Relaxed structures: Sc3Ni7P4

One point defect at a time was put into Sc3Ni7P4: Sc vacancy (16-fold site); Ni vacancy (site 1 of 4); Ni vacancy (site 4 of 4). The perfect cell has 28 atoms. Its lattice was held, and the atoms relaxed.

Sc3Ni7P4 (C2/m), relaxed in r2SCAN:
{"group": "C2/m", "cell": {"a": 13.902, "b": 3.651, "c": 8.548, "beta": 125.47}, "sites": [["Ni", "2c", 0, 0, 0.5], ["Ni", "4i", 0.0102, 0.5, 0.2892], ["Ni", "4i", 0.1667, 0, 0.4244], ["Ni", "4i", 0.1908, 0.5, 0.0247], ["P", "4i", 0.109, 0, 0.8238], ["P", "4i", 0.1614, 0.5, 0.2625], ["Sc", "2a", 0, 0, 0], ["Sc", "4i", 0.1783, 0.5, 0.6747]]}

Sc3Ni7P4 (C2/m), relaxed in PBEsol:
{"group": "C2/m", "cell": {"a": 13.811, "b": 3.632, "c": 8.498, "beta": 125.41}, "sites": [["Ni", "2c", 0, 0, 0.5], ["Ni", "4i", 0.0101, 0.5, 0.2894], ["Ni", "4i", 0.1662, 0, 0.4249], ["Ni", "4i", 0.1903, 0.5, 0.0244], ["P", "4i", 0.1091, 0, 0.8241], ["P", "4i", 0.1617, 0.5, 0.2625], ["Sc", "2a", 0, 0, 0], ["Sc", "4i", 0.1788, 0.5, 0.6759]]}

Sc3Ni7P4 (C2/m), relaxed in r2SCAN+rVV10:
{"group": "C2/m", "cell": {"a": 13.859, "b": 3.641, "c": 8.526, "beta": 125.47}, "sites": [["Ni", "2c", 0, 0, 0.5], ["Ni", "4i", 0.0103, 0.5, 0.2897], ["Ni", "4i", 0.1665, 0, 0.4248], ["Ni", "4i", 0.1906, 0.5, 0.0245], ["P", "4i", 0.109, 0, 0.8239], ["P", "4i", 0.1613, 0.5, 0.2622], ["Sc", "2a", 0, 0, 0], ["Sc", "4i", 0.1784, 0.5, 0.6749]]}

A neutral Sc vacancy (16-fold site) in Sc3Ni7P4 (C2/m), 28-atom cell, relaxed in r2SCAN:
{"group": "P-1", "cell": {"a": 7.187, "b": 7.301, "c": 7.467, "alpha": 104.15, "beta": 101.29, "gamma": 104.71}, "sites": [["Ni", "2i", 0.0867, 0.1277, 0.4253], ["Ni", "2i", 0.09, 0.629, 0.4238], ["Ni", "2i", 0.2629, 0.3871, 0.2871], ["Ni", "2i", 0.2637, 0.8879, 0.2858], ["Ni", "2i", 0.3571, 0.3349, 0.9753], ["Ni", "2i", 0.3611, 0.8322, 0.9743], ["Ni", "2i", 0.4976, 0.2481, 0.4969], ["P", "2i", 0.0622, 0.1977, 0.737], ["P", "2i", 0.0626, 0.7015, 0.7367], ["P", "2i", 0.3826, 0.1389, 0.1713], ["P", "2i", 0.3943, 0.6427, 0.1781], ["Sc", "1c", 0, 0.5, 0], ["Sc", "2i", 0.3208, 0.9984, 0.6786], ["Sc", "2i", 0.3208, 0.5002, 0.675]]}

A neutral Sc vacancy (16-fold site) in Sc3Ni7P4 (C2/m), 28-atom cell, relaxed in PBEsol:
{"group": "P-1", "cell": {"a": 7.14, "b": 7.263, "c": 7.429, "alpha": 104.15, "beta": 101.29, "gamma": 104.73}, "sites": [["Ni", "2i", 0.0887, 0.1284, 0.4256], ["Ni", "2i", 0.0912, 0.6292, 0.4241], ["Ni", "2i", 0.2639, 0.3879, 0.2877], ["Ni", "2i", 0.2644, 0.8877, 0.2862], ["Ni", "2i", 0.3564, 0.3349, 0.9755], ["Ni", "2i", 0.3607, 0.832, 0.9745], ["Ni", "2i", 0.4971, 0.2481, 0.4967], ["P", "2i", 0.0626, 0.1976, 0.7371], ["P", "2i", 0.0631, 0.7021, 0.7371], ["P", "2i", 0.3812, 0.1383, 0.1704], ["P", "2i", 0.3942, 0.6427, 0.1778], ["Sc", "1c", 0, 0.5, 0], ["Sc", "2i", 0.321, 0.5006, 0.6762], ["Sc", "2i", 0.3212, 0.9985, 0.6789]]}

A neutral Sc vacancy (16-fold site) in Sc3Ni7P4 (C2/m), 28-atom cell, relaxed in r2SCAN+rVV10:
{"group": "P-1", "cell": {"a": 7.165, "b": 7.282, "c": 7.447, "alpha": 104.15, "beta": 101.26, "gamma": 104.72}, "sites": [["Ni", "2i", 0.0875, 0.128, 0.4256], ["Ni", "2i", 0.0905, 0.6292, 0.4242], ["Ni", "2i", 0.2633, 0.3875, 0.2877], ["Ni", "2i", 0.2639, 0.8879, 0.2864], ["Ni", "2i", 0.3568, 0.3348, 0.9755], ["Ni", "2i", 0.361, 0.8322, 0.9745], ["Ni", "2i", 0.4974, 0.2481, 0.4968], ["P", "2i", 0.0623, 0.1976, 0.7376], ["P", "2i", 0.0627, 0.702, 0.7374], ["P", "2i", 0.3817, 0.1385, 0.1709], ["P", "2i", 0.3942, 0.6427, 0.178], ["Sc", "1c", 0, 0.5, 0], ["Sc", "2i", 0.3208, 0.5004, 0.6753], ["Sc", "2i", 0.3209, 0.9984, 0.6787]]}

A neutral Ni vacancy (site 1 of 4) in Sc3Ni7P4 (C2/m), 28-atom cell, relaxed in r2SCAN:
{"group": "P-1", "cell": {"a": 7.187, "b": 7.301, "c": 7.467, "alpha": 104.15, "beta": 101.29, "gamma": 104.71}, "sites": [["Ni", "1f", 0.5, 0, 0.5], ["Ni", "2i", 0.0788, 0.3733, 0.4182], ["Ni", "2i", 0.0893, 0.8788, 0.4228], ["Ni", "2i", 0.2567, 0.1292, 0.2796], ["Ni", "2i", 0.2581, 0.6399, 0.2825], ["Ni", "2i", 0.3576, 0.0825, 0.9727], ["Ni", "2i", 0.3577, 0.5831, 0.9753], ["P", "2i", 0.0667, 0.4504, 0.7364], ["P", "2i", 0.0682, 0.9517, 0.7366], ["P", "2i", 0.389, 0.3938, 0.1847], ["P", "2i", 0.3941, 0.8921, 0.1757], ["Sc", "2i", 0.0036, 0.2518, 0.0027], ["Sc", "2i", 0.3255, 0.2556, 0.6681], ["Sc", "2i", 0.3277, 0.7417, 0.669]]}

A neutral Ni vacancy (site 1 of 4) in Sc3Ni7P4 (C2/m), 28-atom cell, relaxed in PBEsol:
{"group": "P-1", "cell": {"a": 7.14, "b": 7.263, "c": 7.429, "alpha": 104.15, "beta": 101.29, "gamma": 104.73}, "sites": [["Ni", "1f", 0.5, 0, 0.5], ["Ni", "2i", 0.0808, 0.374, 0.4184], ["Ni", "2i", 0.0907, 0.8793, 0.4234], ["Ni", "2i", 0.257, 0.1294, 0.2798], ["Ni", "2i", 0.2584, 0.64, 0.2826], ["Ni", "2i", 0.3573, 0.0833, 0.9736], ["Ni", "2i", 0.3581, 0.5827, 0.9758], ["P", "2i", 0.0672, 0.4505, 0.7367], ["P", "2i", 0.0688, 0.952, 0.7367], ["P", "2i", 0.3895, 0.3943, 0.1864], ["P", "2i", 0.394, 0.8919, 0.1752], ["Sc", "2i", 0.0034, 0.2518, 0.0026], ["Sc", "2i", 0.3254, 0.2556, 0.6689], ["Sc", "2i", 0.3273, 0.7421, 0.6702]]}

A neutral Ni vacancy (site 1 of 4) in Sc3Ni7P4 (C2/m), 28-atom cell, relaxed in r2SCAN+rVV10:
{"group": "P-1", "cell": {"a": 7.165, "b": 7.282, "c": 7.447, "alpha": 104.15, "beta": 101.26, "gamma": 104.72}, "sites": [["Ni", "1f", 0.5, 0, 0.5], ["Ni", "2i", 0.0796, 0.3736, 0.4184], ["Ni", "2i", 0.0898, 0.8791, 0.4233], ["Ni", "2i", 0.257, 0.1294, 0.2802], ["Ni", "2i", 0.2583, 0.6402, 0.283], ["Ni", "2i", 0.3575, 0.0828, 0.9731], ["Ni", "2i", 0.3578, 0.5829, 0.9756], ["P", "2i", 0.0669, 0.4505, 0.7368], ["P", "2i", 0.0685, 0.9519, 0.737], ["P", "2i", 0.3891, 0.3941, 0.1858], ["P", "2i", 0.3941, 0.892, 0.1755], ["Sc", "2i", 0.0035, 0.2518, 0.0027], ["Sc", "2i", 0.3255, 0.2556, 0.6679], ["Sc", "2i", 0.3275, 0.7417, 0.669]]}

A neutral Ni vacancy (site 4 of 4) in Sc3Ni7P4 (C2/m), 28-atom cell, relaxed in r2SCAN:
27
Lattice="-6.951 1.8253 0.0035 0 7.3012 0 -1.9946 -1.8253 -6.9604" pbc="T T T"
Ni -6.473 5.486 -6.865
Ni -6.4 1.812 -6.772
P -4.374 1.827 -5.722
P -4.399 5.474 -5.733
P -7.987 1.818 -5.123
P -7.98 5.483 -5.135
Ni -3.248 3.666 -4.983
Ni -3.286 -0.02 -4.931
Sc -6.101 3.652 -4.705
Sc -6.053 7.3 -4.605
Ni -1.811 1.828 -4.03
Ni -1.745 5.472 -3.997
Ni -4.452 1.893 -3.48
Ni -4.466 5.411 -3.478
Ni -7.206 1.834 -2.951
Ni -7.177 5.47 -2.943
Sc -2.852 3.667 -2.25
Sc -2.909 7.286 -2.263
Ni -5.675 3.649 -1.998
P -0.966 1.817 -1.839
P -0.888 5.485 -1.808
P -4.561 1.833 -1.238
P -4.573 5.467 -1.224
Ni -2.541 5.48 -0.167
Ni -2.527 1.823 -0.149
Sc -6.945 1.819 -0.018
Sc -6.941 5.482 -0.016

A neutral Ni vacancy (site 4 of 4) in Sc3Ni7P4 (C2/m), 28-atom cell, relaxed in PBEsol:
27
Lattice="-6.9055 1.8158 0.0018 0 7.2631 0 -1.9832 -1.8158 -6.9258" pbc="T T T"
Ni -6.44 5.458 -6.834
Ni -6.368 1.802 -6.747
P -4.349 1.817 -5.703
P -4.378 5.446 -5.712
P -7.933 1.81 -5.094
P -7.927 5.454 -5.107
Ni -3.234 3.648 -4.955
Ni -3.266 -0.02 -4.91
Sc -6.061 3.633 -4.691
Sc -6.017 7.262 -4.601
Ni -1.804 1.819 -4
Ni -1.742 5.444 -3.968
Ni -4.424 1.877 -3.467
Ni -4.436 5.389 -3.464
Ni -7.127 1.819 -2.931
Ni -7.107 5.446 -2.924
Sc -2.834 3.648 -2.232
Sc -2.882 7.247 -2.247
Ni -5.638 3.632 -1.992
P -0.965 1.808 -1.83
P -0.873 5.455 -1.793
P -4.547 1.814 -1.24
P -4.555 5.448 -1.225
Ni -2.513 1.813 -0.152
Ni -2.521 5.452 -0.17
Sc -6.905 1.815 -0.009
Sc -6.899 5.447 -0.007

A neutral Ni vacancy (site 4 of 4) in Sc3Ni7P4 (C2/m), 28-atom cell, relaxed in r2SCAN+rVV10:
27
Lattice="-6.9294 1.8205 0.0048 0 7.282 0 -1.987 -1.8205 -6.9423" pbc="T T T"
Ni -6.382 1.807 -6.756
Ni -6.454 5.472 -6.847
P -4.36 1.822 -5.71
P -4.386 5.46 -5.72
P -7.961 1.814 -5.109
P -7.954 5.469 -5.121
Ni -3.239 3.656 -4.966
Ni -3.276 -0.019 -4.915
Sc -6.08 3.642 -4.693
Sc -6.033 7.281 -4.592
Ni -1.807 1.823 -4.015
Ni -1.743 5.458 -3.983
Ni -4.438 1.886 -3.471
Ni -4.451 5.399 -3.47
Ni -7.171 1.828 -2.942
Ni -7.145 5.456 -2.935
Sc -2.897 7.266 -2.256
Sc -2.843 3.658 -2.243
Ni -5.656 3.64 -1.996
P -0.963 1.812 -1.832
P -0.879 5.47 -1.801
P -4.552 1.825 -1.237
P -4.563 5.456 -1.223
Ni -2.532 5.466 -0.167
Ni -2.52 1.819 -0.148
Sc -6.924 1.816 -0.013
Sc -6.921 5.466 -0.012
